Relaxed structures: VPt3

Biaxial strain was applied to VPt3 in the (100) plane. Positive strain is tensile. The atoms and the rest of the lattice relaxed, so that the only stress is the imposed one.

VPt3 (I4/mmm), -1.5% biaxial strain in the (100) plane, spin-polarized, relaxed in r2SCAN (VASP):
{"group": "Immm", "cell": {"a": 3.806, "b": 3.929, "c": 7.793}, "sites": [["Pt", "2c", 0, 0, 0.5], ["Pt", "4j", 0, 0.5, 0.252], ["V", "2a", 0, 0, 0]]}

VPt3 (I4/mmm), -1.5% biaxial strain in the (100) plane, spin-polarized, relaxed in PBEsol (VASP):
{"group": "Immm", "cell": {"a": 3.782, "b": 3.909, "c": 7.695}, "sites": [["Pt", "2c", 0, 0, 0.5], ["Pt", "4j", 0, 0.5, 0.2524], ["V", "2a", 0, 0, 0]]}

VPt3 (I4/mmm), -0.75% biaxial strain in the (100) plane, spin-polarized, relaxed in r2SCAN (VASP):
{"group": "Immm", "cell": {"a": 3.835, "b": 3.896, "c": 7.852}, "sites": [["Pt", "2c", 0, 0, 0.5], ["Pt", "4j", 0, 0.5, 0.251], ["V", "2a", 0, 0, 0]]}

VPt3 (I4/mmm), -0.75% biaxial strain in the (100) plane, spin-polarized, relaxed in PBEsol (VASP):
{"group": "Immm", "cell": {"a": 3.81, "b": 3.874, "c": 7.753}, "sites": [["Pt", "2c", 0, 0, 0.5], ["Pt", "4j", 0, 0.5, 0.2512], ["V", "2a", 0, 0, 0]]}

VPt3 (I4/mmm), +0.75% biaxial strain in the (100) plane, spin-polarized, relaxed in r2SCAN (VASP):
{"group": "Immm", "cell": {"a": 3.832, "b": 3.893, "c": 7.971}, "sites": [["Pt", "2c", 0, 0, 0.5], ["Pt", "4j", 0, 0.5, 0.251], ["V", "2a", 0, 0, 0]]}

VPt3 (I4/mmm), +0.75% biaxial strain in the (100) plane, spin-polarized, relaxed in PBEsol (VASP):
{"group": "Immm", "cell": {"a": 3.806, "b": 3.868, "c": 7.871}, "sites": [["Pt", "2c", 0, 0, 0.5], ["Pt", "4j", 0, 0.5, 0.2511], ["V", "2a", 0, 0, 0]]}

VPt3 (I4/mmm), +1.5% biaxial strain in the (100) plane, spin-polarized, relaxed in r2SCAN (VASP):
{"group": "Immm", "cell": {"a": 3.8, "b": 3.922, "c": 8.03}, "sites": [["Pt", "2c", 0, 0, 0.5], ["Pt", "4j", 0, 0.5, 0.252], ["V", "2a", 0, 0, 0]]}

VPt3 (I4/mmm), +1.5% biaxial strain in the (100) plane, spin-polarized, relaxed in PBEsol (VASP):
{"group": "Immm", "cell": {"a": 3.773, "b": 3.897, "c": 7.929}, "sites": [["Pt", "2c", 0, 0, 0.5], ["Pt", "4j", 0, 0.5, 0.2522], ["V", "2a", 0, 0, 0]]}

VPt3 (I4/mmm), +1.5% biaxial strain in the (100) plane, other dimensions held, spin-polarized, relaxed in r2SCAN (VASP):
{"group": "Immm", "cell": {"a": 3.864, "b": 3.922, "c": 8.03}, "sites": [["Pt", "2c", 0, 0, 0.5], ["Pt", "4j", 0, 0.5, 0.251], ["V", "2a", 0, 0, 0]]}

VPt3 (I4/mmm), +1.5% biaxial strain in the (100) plane, other dimensions held, spin-polarized, relaxed in PBEsol (VASP):
{"group": "Immm", "cell": {"a": 3.839, "b": 3.897, "c": 7.929}, "sites": [["Pt", "2c", 0, 0, 0.5], ["Pt", "4j", 0, 0.5, 0.2511], ["V", "2a", 0, 0, 0]]}
